Relaxed structures: MgSiO3

Films of MgSiO3 with (001) faces were cut to different thicknesses. Each has the bulk's composition, and bare surfaces. The in-plane lattice was held at the bulk's, and all atoms relaxed.

The (001) surface of MgSiO3 (Pnma), 4.8 Å film, relaxed in LDA (GPAW):
20
Lattice="4.9144 0 0 0 6.8736 0 0 0 17.2288" pbc="T T F"
O 1.421 0.231 6.596
O 1.421 3.206 6.596
Mg 2.232 5.155 6.916
O 0.208 5.155 7.158
Mg 2.533 1.718 7.273
Si 0.192 3.486 7.657
Si 0.192 6.825 7.657
O 4.656 1.718 7.851
O 3.401 3.719 8.034
O 3.401 6.591 8.034
O 0.944 3.719 9.194
O 0.944 6.591 9.194
O 2.198 1.718 9.378
Si 2.649 3.486 9.571
Si 2.649 6.825 9.571
Mg 0.076 1.718 9.956
O 2.665 5.155 10.07
Mg 4.689 5.155 10.313
O 3.879 0.231 10.633
O 3.879 3.206 10.633
